Relaxed structures: CsHF2

In CsHF2, a fraction x of the Cs atoms was replaced by K. Every composition used one cell of 8 atoms with 2 of these sites, and the atoms and the lattice relaxed.

CsHF2 (I4/mcm), relaxed in PBE+D3(BJ) (CP2K):
{"group": "I4/mcm", "cell": {"a": 6.218, "c": 7.907}, "sites": [["Cs", "4a", 0, 0, 0.25], ["F", "8h", 0.1312, 0.3688, 0.5], ["H", "4d", 0, 0.5, 0]]}

CsKH2F4 (I422), relaxed in PBE+D3(BJ) (CP2K):
{"group": "I422", "cell": {"a": 6.012, "c": 7.476}, "sites": [["Cs", "2a", 0, 0, 0], ["F", "8j", 0.1357, 0.3643, 0.25], ["H", "4d", 0, 0.5, 0.25], ["K", "2b", 0, 0, 0.5]]}

KHF2 (I4/mcm), relaxed in PBE+D3(BJ) (CP2K):
{"group": "I4/mcm", "cell": {"a": 5.679, "c": 6.832}, "sites": [["F", "8h", 0.1435, 0.3565, 0.5], ["H", "4d", 0, 0.5, 0], ["K", "4a", 0, 0, 0.25]]}
